Relaxed structures: MgV2O6

In MgV2O6, every V atom was replaced by Nb or Ta. Each began in the structure of MgV2O6, and the atoms and the lattice relaxed within its symmetry.

MgV2O6 (Amm2), relaxed in HSE06:
{"group": "Amm2", "cell": {"a": 5.124, "b": 5.423, "c": 9.612}, "sites": [["Mg", "2a", 0, 0, 0.0042], ["O", "2a", 0, 0, 0.7981], ["O", "2b", 0.5, 0, 0.3464], ["O", "8f", 0.2418, 0.2211, 0.5653], ["V", "2a", 0, 0, 0.6295], ["V", "2b", 0.5, 0, 0.5078]]}

MgV2O6 (Amm2), relaxed in r2SCAN+D3(BJ):
{"group": "Amm2", "cell": {"a": 5.12, "b": 5.411, "c": 9.505}, "sites": [["Mg", "2a", 0, 0, 0.0073], ["O", "2a", 0, 0, 0.8017], ["O", "2b", 0.5, 0, 0.3405], ["O", "8f", 0.2431, 0.2231, 0.5655], ["V", "2a", 0, 0, 0.63], ["V", "2b", 0.5, 0, 0.5058]]}

MgV2O6 (Amm2), relaxed in HISS:
{"group": "Amm2", "cell": {"a": 5.113, "b": 5.414, "c": 9.55}, "sites": [["Mg", "2a", 0, 0, 0.0053], ["O", "2a", 0, 0, 0.7976], ["O", "2b", 0.5, 0, 0.347], ["O", "8f", 0.2413, 0.22, 0.565], ["V", "2a", 0, 0, 0.6295], ["V", "2b", 0.5, 0, 0.5076]]}

MgNb2O6 (Amm2), relaxed in PBEsol:
{"group": "Amm2", "cell": {"a": 5.483, "b": 5.505, "c": 10.164}, "sites": [["Mg", "2a", 0, 0, 0.0028], ["Nb", "2a", 0, 0, 0.6362], ["Nb", "2b", 0.5, 0, 0.504], ["O", "2a", 0, 0, 0.8118], ["O", "2b", 0.5, 0, 0.3359], ["O", "8f", 0.2381, 0.2302, 0.5641]]}

MgNb2O6 (Amm2), relaxed in r2SCAN:
{"group": "Amm2", "cell": {"a": 5.491, "b": 5.504, "c": 10.138}, "sites": [["Mg", "2a", 0, 0, 0.004], ["Nb", "2a", 0, 0, 0.6372], ["Nb", "2b", 0.5, 0, 0.5026], ["O", "2a", 0, 0, 0.8131], ["O", "2b", 0.5, 0, 0.3343], ["O", "8f", 0.2378, 0.2302, 0.564]]}

MgNb2O6 (Amm2), relaxed in r2SCAN+D3(BJ):
{"group": "Amm2", "cell": {"a": 5.473, "b": 5.487, "c": 10.076}, "sites": [["Mg", "2a", 0, 0, 0.0053], ["Nb", "2a", 0, 0, 0.6375], ["Nb", "2b", 0.5, 0, 0.5015], ["O", "2a", 0, 0, 0.8143], ["O", "2b", 0.5, 0, 0.3321], ["O", "8f", 0.2383, 0.2308, 0.5641]]}

MgNb2O6 (Amm2), relaxed in HISS:
{"group": "Amm2", "cell": {"a": 5.476, "b": 5.494, "c": 10.127}, "sites": [["Mg", "2a", 0, 0, 0.0027], ["Nb", "2a", 0, 0, 0.6369], ["Nb", "2b", 0.5, 0, 0.5035], ["O", "2a", 0, 0, 0.8112], ["O", "2b", 0.5, 0, 0.3376], ["O", "8f", 0.2367, 0.2275, 0.5638]]}

MgTa2O6 (Amm2), relaxed in HSE06:
{"group": "Amm2", "cell": {"a": 5.491, "b": 5.516, "c": 10.191}, "sites": [["Mg", "2a", 0, 0, 0.0014], ["O", "2a", 0, 0, 0.8122], ["O", "2b", 0.5, 0, 0.3362], ["O", "8f", 0.2374, 0.2284, 0.564], ["Ta", "2a", 0, 0, 0.6366], ["Ta", "2b", 0.5, 0, 0.5047]]}

MgTa2O6 (Amm2), relaxed in r2SCAN:
{"group": "Amm2", "cell": {"a": 5.487, "b": 5.511, "c": 10.138}, "sites": [["Mg", "2a", 0, 0, 0.0032], ["O", "2a", 0, 0, 0.8135], ["O", "2b", 0.5, 0, 0.3337], ["O", "8f", 0.2381, 0.2297, 0.564], ["Ta", "2a", 0, 0, 0.6367], ["Ta", "2b", 0.5, 0, 0.5038]]}

MgTa2O6 (Amm2), relaxed in r2SCAN+D3(BJ):
{"group": "Amm2", "cell": {"a": 5.471, "b": 5.495, "c": 10.079}, "sites": [["Mg", "2a", 0, 0, 0.0045], ["O", "2a", 0, 0, 0.8145], ["O", "2b", 0.5, 0, 0.3317], ["O", "8f", 0.2386, 0.2302, 0.5641], ["Ta", "2a", 0, 0, 0.637], ["Ta", "2b", 0.5, 0, 0.5029]]}

MgTa2O6 (Amm2), relaxed in HISS:
{"group": "Amm2", "cell": {"a": 5.481, "b": 5.503, "c": 10.159}, "sites": [["Mg", "2a", 0, 0, 0.0017], ["O", "2a", 0, 0, 0.8122], ["O", "2b", 0.5, 0, 0.3363], ["O", "8f", 0.2372, 0.2274, 0.5639], ["Ta", "2a", 0, 0, 0.6368], ["Ta", "2b", 0.5, 0, 0.5044]]}

MgNb2O6 (Amm2), held on the lattice of MgV2O6, relaxed in HSE06:
{"group": "Amm2", "cell": {"a": 5.124, "b": 5.422, "c": 9.614}, "sites": [["Mg", "2a", 0, 0, 0.0197], ["Nb", "2a", 0, 0, 0.6442], ["Nb", "2b", 0.5, 0, 0.4863], ["O", "2a", 0, 0, 0.8261], ["O", "2b", 0.5, 0, 0.3091], ["O", "8f", 0.2453, 0.2312, 0.5654]]}

MgNb2O6 (Amm2), held on the lattice of MgV2O6, relaxed in PBEsol:
{"group": "Amm2", "cell": {"a": 5.126, "b": 5.425, "c": 9.632}, "sites": [["Mg", "2a", 0, 0, 0.0201], ["Nb", "2a", 0, 0, 0.6438], ["Nb", "2b", 0.5, 0, 0.4862], ["O", "2a", 0, 0, 0.8265], ["O", "2b", 0.5, 0, 0.3075], ["O", "8f", 0.2466, 0.2327, 0.5657]]}

MgNb2O6 (Amm2), held on the lattice of MgV2O6, relaxed in r2SCAN:
{"group": "Amm2", "cell": {"a": 5.133, "b": 5.422, "c": 9.584}, "sites": [["Mg", "2a", 0, 0, 0.0218], ["Nb", "2a", 0, 0, 0.6446], ["Nb", "2b", 0.5, 0, 0.485], ["O", "2a", 0, 0, 0.828], ["O", "2b", 0.5, 0, 0.3057], ["O", "8f", 0.2462, 0.2326, 0.5655]]}

MgNb2O6 (Amm2), held on the lattice of MgV2O6, relaxed in r2SCAN+D3(BJ):
{"group": "Amm2", "cell": {"a": 5.12, "b": 5.41, "c": 9.505}, "sites": [["Mg", "2a", 0, 0, 0.024], ["Nb", "2a", 0, 0, 0.6448], ["Nb", "2b", 0.5, 0, 0.4838], ["O", "2a", 0, 0, 0.8294], ["O", "2b", 0.5, 0, 0.303], ["O", "8f", 0.2468, 0.2329, 0.5655]]}

MgNb2O6 (Amm2), held on the lattice of MgV2O6, relaxed in HISS:
{"group": "Amm2", "cell": {"a": 5.113, "b": 5.414, "c": 9.551}, "sites": [["Mg", "2a", 0, 0, 0.0211], ["Nb", "2a", 0, 0, 0.6446], ["Nb", "2b", 0.5, 0, 0.4855], ["O", "2a", 0, 0, 0.8268], ["O", "2b", 0.5, 0, 0.3083], ["O", "8f", 0.2449, 0.23, 0.5652]]}
